Relaxed structures from a DFT study of Er on Si's site in Si (Fd-3m); Er relaxed off the site

They can include metastable forms, forms that only their symmetry keeps from distorting, and reference structures, such as a clean host or a free molecule. Many lattices were held, and may come from another functional.

A supercell with the defect (1 Er and 63 Si atoms, charge +1), relaxed in r2SCAN:
64
Lattice="0 0 10.8796 0 -10.8796 0 10.8796 0 0" pbc="T T T"
Si 8.734 -7.374 0.544
Si 3.505 -2.146 0.544
Si 3.398 -7.482 0.636
Si 6.12 -4.76 0.646
Si 8.841 -2.038 0.636
Si 6.119 -10.2 0.667
Si 0.68 -4.76 0.667
Er 0.68 -10.199 1.54
Si 4.764 -8.827 2.006
Si 2.053 -6.115 2.006
Si 7.446 -6.086 2.028
Si 4.793 -3.434 2.028
Si 10.186 -3.405 2.006
Si 7.475 -0.693 2.006
Si 9.755 -8.396 2.309
Si 2.483 -1.124 2.309
Si 3.457 -10.195 3.417
Si 8.782 -10.205 3.417
Si 6.119 -7.485 3.387
Si 0.685 -7.422 3.417
Si 3.395 -4.76 3.387
Si 8.844 -4.76 3.387
Si 0.675 -2.098 3.417
Si 6.12 -2.036 3.387
Si 2.013 -8.867 4.748
Si 4.759 -6.121 4.741
Si 7.48 -3.399 4.742
Si 10.226 -0.653 4.748
Si 7.452 -8.824 4.8
Si 10.184 -6.092 4.801
Si 2.056 -3.428 4.8
Si 4.788 -0.696 4.801
Si 0.68 -10.2 6.145
Si 3.394 -7.486 6.087
Si 8.847 -7.487 6.14
Si 6.119 -4.76 6.101
Si 3.392 -2.033 6.14
Si 8.845 -2.034 6.087
Si 6.12 -10.2 6.16
Si 0.68 -4.76 6.16
Si 4.725 -8.845 7.477
Si 10.202 -8.842 7.508
Si 2.034 -6.155 7.477
Si 7.474 -6.114 7.47
Si 4.765 -3.406 7.47
Si 10.205 -3.365 7.477
Si 2.037 -0.678 7.508
Si 7.514 -0.675 7.477
Si 6.096 -7.476 8.81
Si 3.404 -4.783 8.81
Si 8.835 -4.737 8.81
Si 6.143 -2.045 8.81
Si 3.365 -10.171 8.869
Si 8.875 -10.229 8.869
Si 0.709 -7.515 8.869
Si 0.65 -2.005 8.869
Si 7.449 -8.86 10.147
Si 10.219 -6.09 10.147
Si 2.02 -3.43 10.147
Si 4.79 -0.661 10.147
Si 4.762 -6.117 10.191
Si 7.477 -3.403 10.191
Si 1.988 -8.891 10.287
Si 10.251 -0.628 10.288

A supercell with the defect (1 Er and 215 Si atoms, charge +1), relaxed in r2SCAN:
216
Lattice="0 0 16.3194 0 -16.3194 0 16.3194 0 0" pbc="T T T"
Si 3.409 -12.913 0.641
Si 14.152 -12.792 0.57
Si 3.522 -2.162 0.567
Si 14.272 -2.049 0.641
Si 6.135 -15.643 0.675
Si 11.549 -15.635 0.675
Si 8.839 -12.917 0.675
Si 0.676 -10.189 0.675
Si 6.131 -10.19 0.677
Si 11.515 -10.155 0.664
Si 3.403 -7.484 0.674
Si 8.839 -7.479 0.673
Si 14.277 -7.479 0.675
Si 0.684 -4.775 0.675
Si 6.163 -4.803 0.658
Si 11.55 -4.771 0.677
Si 8.844 -2.043 0.674
Er 0.708 -15.665 1.522
Si 4.777 -14.261 2.01
Si 10.192 -14.278 2.038
Si 7.482 -11.557 2.036
Si 2.056 -11.548 2.012
Si 12.854 -11.494 2.033
Si 4.761 -8.84 2.036
Si 10.18 -8.82 2.043
Si 15.638 -8.832 2.038
Si 2.041 -6.13 2.037
Si 7.496 -6.136 2.043
Si 12.917 -6.122 2.036
Si 4.826 -3.466 2.033
Si 10.2 -3.401 2.036
Si 15.62 -3.417 2.01
Si 7.49 -0.681 2.037
Si 12.908 -0.696 2.012
Si 15.223 -13.864 2.28
Si 2.503 -1.143 2.343
Si 3.459 -15.623 3.422
Si 8.841 -15.639 3.402
Si 14.219 -15.641 3.415
Si 0.681 -12.859 3.415
Si 6.126 -12.92 3.399
Si 11.549 -12.911 3.392
Si 3.398 -10.196 3.398
Si 8.837 -10.198 3.399
Si 14.271 -10.189 3.392
Si 0.68 -7.481 3.402
Si 6.121 -7.483 3.398
Si 11.558 -7.477 3.399
Si 3.408 -4.774 3.39
Si 8.843 -4.761 3.398
Si 14.28 -4.766 3.399
Si 0.664 -2.099 3.421
Si 6.134 -2.048 3.39
Si 11.556 -2.038 3.398
Si 4.761 -11.557 4.749
Si 12.917 -3.401 4.749
Si 2.016 -14.295 4.755
Si 7.485 -14.277 4.762
Si 12.885 -14.259 4.795
Si 10.195 -11.555 4.764
Si 15.619 -11.525 4.795
Si 2.041 -8.836 4.762
Si 7.477 -8.841 4.761
Si 12.915 -8.835 4.764
Si 4.764 -6.126 4.764
Si 10.201 -6.117 4.761
Si 15.637 -6.125 4.762
Si 2.061 -3.436 4.794
Si 7.486 -3.404 4.764
Si 4.797 -0.701 4.794
Si 10.197 -0.681 4.762
Si 15.655 -0.656 4.756
Si 0.679 -15.638 6.14
Si 6.142 -15.632 6.139
Si 11.539 -15.643 6.139
Si 3.4 -12.918 6.101
Si 8.84 -12.916 6.125
Si 14.279 -12.918 6.134
Si 0.684 -10.179 6.139
Si 6.118 -10.201 6.119
Si 11.559 -10.199 6.121
Si 3.402 -7.482 6.123
Si 8.839 -7.479 6.117
Si 14.276 -7.479 6.125
Si 0.672 -4.781 6.138
Si 6.12 -4.76 6.119
Si 11.561 -4.758 6.119
Si 3.4 -2.04 6.134
Si 8.842 -2.042 6.123
Si 14.277 -2.04 6.102
Si 4.75 -14.282 7.475
Si 10.191 -14.273 7.494
Si 15.635 -14.275 7.496
Si 2.035 -11.566 7.476
Si 7.475 -11.558 7.481
Si 12.914 -11.554 7.489
Si 4.76 -8.843 7.481
Si 10.198 -8.838 7.479
Si 15.633 -8.831 7.494
Si 2.047 -6.128 7.492
Si 7.48 -6.12 7.478
Si 12.918 -6.115 7.481
Si 4.765 -3.404 7.489
Si 10.204 -3.4 7.481
Si 15.642 -3.39 7.475
Si 2.042 -0.681 7.494
Si 7.488 -0.687 7.492
Si 12.926 -0.675 7.477
Si 3.399 -15.636 8.848
Si 14.28 -15.643 8.849
Si 0.683 -12.92 8.849
Si 6.111 -12.918 8.834
Si 11.562 -12.921 8.848
Si 3.401 -10.208 8.836
Si 8.838 -10.199 8.837
Si 14.281 -10.201 8.848
Si 6.12 -7.481 8.837
Si 11.559 -7.478 8.837
Si 3.399 -4.758 8.847
Si 8.841 -4.76 8.837
Si 14.278 -4.751 8.835
Si 0.677 -2.039 8.848
Si 6.119 -2.039 8.847
Si 11.568 -2.041 8.836
Si 8.839 -15.638 8.851
Si 0.679 -7.479 8.85
Si 2.038 -14.281 10.212
Si 7.467 -14.28 10.197
Si 12.923 -14.279 10.209
Si 4.755 -11.565 10.203
Si 10.196 -11.557 10.199
Si 15.639 -11.563 10.209
Si 2.038 -8.85 10.198
Si 7.479 -8.839 10.198
Si 12.917 -8.836 10.199
Si 4.761 -6.122 10.198
Si 10.199 -6.119 10.198
Si 15.64 -6.107 10.197
Si 2.04 -3.396 10.207
Si 7.482 -3.401 10.199
Si 12.925 -3.394 10.203
Si 4.756 -0.679 10.207
Si 10.21 -0.678 10.198
Si 15.641 -0.678 10.212
Si 8.831 -12.919 11.549
Si 14.279 -7.471 11.549
Si 0.681 -15.64 11.576
Si 6.114 -15.637 11.563
Si 11.566 -15.642 11.565
Si 3.399 -12.923 11.57
Si 14.288 -12.928 11.574
Si 0.683 -10.206 11.565
Si 6.118 -10.202 11.554
Si 11.558 -10.198 11.556
Si 3.402 -7.488 11.55
Si 8.84 -7.48 11.556
Si 0.678 -4.754 11.563
Si 6.122 -4.762 11.556
Si 11.562 -4.758 11.554
Si 3.392 -2.031 11.571
Si 8.848 -2.042 11.551
Si 14.283 -2.038 11.57
Si 4.752 -14.288 12.932
Si 10.189 -14.278 12.905
Si 15.645 -14.285 12.947
Si 2.033 -11.57 12.934
Si 7.476 -11.56 12.914
Si 12.918 -11.559 12.914
Si 4.758 -8.844 12.914
Si 10.199 -8.839 12.916
Si 15.638 -8.829 12.905
Si 2.038 -6.129 12.906
Si 7.48 -6.12 12.915
Si 12.92 -6.116 12.914
Si 4.76 -3.4 12.912
Si 10.204 -3.398 12.914
Si 15.649 -3.392 12.932
Si 2.036 -0.676 12.946
Si 7.489 -0.679 12.906
Si 12.931 -0.673 12.934
Si 14.308 -15.663 14.312
Si 3.373 -15.614 14.309
Si 8.841 -15.64 14.273
Si 0.703 -12.947 14.311
Si 6.118 -12.918 14.275
Si 11.543 -12.915 14.261
Si 3.403 -10.204 14.277
Si 8.835 -10.199 14.271
Si 14.275 -10.183 14.261
Si 0.68 -7.481 14.273
Si 6.122 -7.487 14.269
Si 11.559 -7.475 14.271
Si 3.405 -4.776 14.261
Si 8.846 -4.762 14.269
Si 14.278 -4.758 14.275
Si 0.655 -2.013 14.31
Si 6.136 -2.046 14.261
Si 11.564 -2.043 14.277
Si 7.483 -14.275 15.631
Si 12.891 -14.294 15.605
Si 10.191 -11.555 15.632
Si 4.779 -11.542 15.64
Si 15.654 -11.531 15.605
Si 2.042 -8.839 15.632
Si 7.483 -8.836 15.635
Si 12.915 -8.831 15.632
Si 4.763 -6.13 15.63
Si 10.196 -6.123 15.635
Si 15.635 -6.123 15.631
Si 2.02 -3.43 15.606
Si 7.49 -3.403 15.63
Si 12.902 -3.419 15.64
Si 4.79 -0.66 15.606
Si 10.199 -0.682 15.632
Si 2.001 -14.319 15.725
Si 15.68 -0.641 15.727

A supercell with the defect (1 Er and 63 Si atoms, charge +1), relaxed in HSE06 with r2SCAN's correction to the forces for the k-mesh:
64
Lattice="0 0 10.8634 0 -10.8634 0 10.8634 0 0" pbc="T T T"
Si 8.724 -7.366 0.539
Si 3.502 -2.144 0.54
Si 3.394 -7.472 0.632
Si 8.83 -2.035 0.632
Si 6.113 -10.187 0.668
Si 0.681 -4.755 0.668
Si 6.114 -4.756 0.65
Er 0.684 -10.189 1.579
Si 4.757 -8.811 2.003
Si 2.052 -6.106 2.005
Si 7.439 -6.081 2.028
Si 4.784 -3.426 2.026
Si 10.169 -3.398 2.003
Si 7.464 -0.694 2.005
Si 9.733 -8.375 2.32
Si 2.494 -1.136 2.328
Si 3.459 -10.176 3.418
Si 8.767 -10.193 3.416
Si 6.114 -7.477 3.383
Si 0.688 -7.408 3.416
Si 3.392 -4.753 3.383
Si 8.835 -4.755 3.383
Si 0.671 -2.1 3.418
Si 6.111 -2.033 3.383
Si 2.008 -8.853 4.748
Si 4.753 -6.109 4.735
Si 7.468 -3.395 4.736
Si 10.211 -0.649 4.748
Si 7.438 -8.811 4.799
Si 10.169 -6.08 4.799
Si 2.052 -3.423 4.799
Si 4.782 -0.694 4.799
Si 0.681 -10.186 6.143
Si 3.392 -7.474 6.078
Si 8.836 -7.478 6.132
Si 6.113 -4.755 6.093
Si 3.388 -2.029 6.132
Si 8.832 -2.033 6.078
Si 6.113 -10.185 6.159
Si 0.68 -4.755 6.159
Si 4.714 -8.83 7.472
Si 10.186 -8.827 7.504
Si 2.032 -6.148 7.474
Si 7.463 -6.105 7.462
Si 4.757 -3.399 7.46
Si 10.188 -3.355 7.472
Si 2.034 -0.676 7.505
Si 7.506 -0.674 7.474
Si 6.089 -7.465 8.799
Si 3.402 -4.776 8.799
Si 8.824 -4.731 8.798
Si 6.134 -2.044 8.799
Si 3.358 -10.152 8.862
Si 8.869 -10.219 8.863
Si 0.714 -7.511 8.863
Si 0.647 -1.999 8.862
Si 7.437 -8.849 10.134
Si 10.207 -6.079 10.134
Si 2.014 -3.424 10.134
Si 4.782 -0.656 10.134
Si 4.756 -6.106 10.179
Si 7.464 -3.398 10.179
Si 1.975 -8.889 10.293
Si 10.248 -0.617 10.293

A supercell with the defect (1 Er and 63 Si atoms, charge +1), relaxed in PBEsol with r2SCAN's correction to the forces for the k-mesh:
64
Lattice="0 0 10.8716 0 -10.8716 0 10.8716 0 0" pbc="T T T"
Si 8.9 -7.563 0.533
Si 3.391 -7.527 0.645
Si 3.477 -2.136 0.622
Si 8.848 -2.023 0.628
Si 6.116 -10.223 0.668
Si 0.681 -4.759 0.668
Si 6.156 -4.813 0.668
Er 0.466 -9.392 1.452
Si 2.139 -0.799 1.949
Si 4.758 -8.861 2.028
Si 2.05 -6.125 2.01
Si 10.195 -3.381 2.012
Si 7.461 -0.732 2.018
Si 7.579 -6.221 2.065
Si 4.816 -3.465 2.06
Si 9.323 -7.956 2.865
Si 3.405 -10.26 3.344
Si 0.727 -2.064 3.345
Si 8.832 -10.274 3.367
Si 6.14 -7.551 3.4
Si 3.41 -4.796 3.393
Si 8.87 -4.756 3.39
Si 6.116 -2.056 3.411
Si 0.716 -7.338 3.522
Si 2.031 -8.886 4.724
Si 4.777 -6.161 4.741
Si 10.228 -0.714 4.725
Si 7.474 -8.932 4.771
Si 2.048 -3.437 4.755
Si 7.479 -3.426 4.759
Si 4.744 -0.717 4.779
Si 10.186 -6.029 4.87
Si 6.105 -10.265 6.148
Si 0.675 -10.221 6.107
Si 3.396 -7.523 6.082
Si 8.829 -7.525 6.095
Si 6.119 -4.797 6.104
Si 3.382 -2.081 6.115
Si 8.861 -2.066 6.093
Si 0.691 -4.693 6.224
Si 10.186 -8.871 7.475
Si 4.769 -8.849 7.458
Si 2.075 -6.145 7.461
Si 7.487 -6.144 7.464
Si 4.766 -3.432 7.462
Si 2.018 -0.72 7.474
Si 7.508 -0.731 7.471
Si 10.212 -3.307 7.57
Si 3.445 -10.274 8.779
Si 8.859 -10.256 8.846
Si 0.702 -7.537 8.816
Si 6.106 -7.487 8.824
Si 3.393 -4.777 8.822
Si 8.848 -4.773 8.807
Si 6.153 -2.102 8.807
Si 0.634 -1.91 8.972
Si 2.123 -8.91 10.097
Si 7.451 -8.888 10.139
Si 10.237 -6.116 10.145
Si 4.764 -6.115 10.186
Si 2.028 -3.407 10.161
Si 7.502 -3.437 10.192
Si 4.811 -0.734 10.159
Si 10.272 -0.453 10.431

A supercell with the defect (1 Er and 63 Si atoms, charge +1), relaxed in PBEsol with r2SCAN's correction to the forces for the k-mesh:
64
Lattice="0 0 10.8716 0 -10.8716 0 10.8716 0 0" pbc="T T T"
Si 8.737 -7.378 0.513
Si 3.496 -2.137 0.513
Si 3.385 -7.488 0.625
Si 8.847 -2.026 0.625
Si 6.116 -10.193 0.668
Si 0.68 -4.757 0.668
Si 6.116 -4.757 0.653
Er 0.68 -10.193 1.67
Si 4.757 -8.814 2.001
Si 2.056 -6.113 2.001
Si 7.454 -6.095 2.02
Si 4.775 -3.416 2.02
Si 10.173 -3.398 2.001
Si 7.472 -0.697 2.001
Si 9.703 -8.344 2.349
Si 2.526 -1.167 2.349
Si 3.458 -10.183 3.415
Si 8.774 -10.203 3.415
Si 6.124 -7.486 3.38
Si 0.69 -7.415 3.415
Si 8.845 -4.765 3.38
Si 3.387 -4.75 3.38
Si 0.67 -2.099 3.415
Si 6.108 -2.028 3.38
Si 2.007 -8.862 4.748
Si 4.758 -6.112 4.726
Si 7.471 -3.399 4.726
Si 10.221 -0.648 4.748
Si 7.444 -8.822 4.805
Si 10.181 -6.085 4.805
Si 2.048 -3.426 4.805
Si 4.785 -0.689 4.805
Si 3.396 -7.477 6.07
Si 8.845 -7.486 6.134
Si 6.116 -4.757 6.09
Si 3.387 -2.028 6.134
Si 8.836 -2.037 6.07
Si 0.68 -10.193 6.15
Si 6.116 -10.193 6.175
Si 0.68 -4.757 6.175
Si 4.707 -8.833 7.48
Si 10.193 -8.834 7.514
Si 2.037 -6.163 7.48
Si 7.468 -6.109 7.461
Si 4.761 -3.402 7.461
Si 10.192 -3.348 7.48
Si 2.036 -0.677 7.514
Si 7.522 -0.678 7.48
Si 6.091 -7.467 8.8
Si 3.406 -4.783 8.8
Si 8.826 -4.732 8.8
Si 6.142 -2.047 8.8
Si 3.345 -10.15 8.878
Si 8.888 -10.236 8.878
Si 0.723 -7.529 8.878
Si 0.638 -1.986 8.878
Si 7.439 -8.862 10.129
Si 10.221 -6.08 10.129
Si 2.008 -3.43 10.129
Si 4.789 -0.649 10.129
Si 4.758 -6.112 10.188
Si 7.471 -3.399 10.188
Si 1.939 -8.931 10.339
Si 10.29 -0.58 10.339
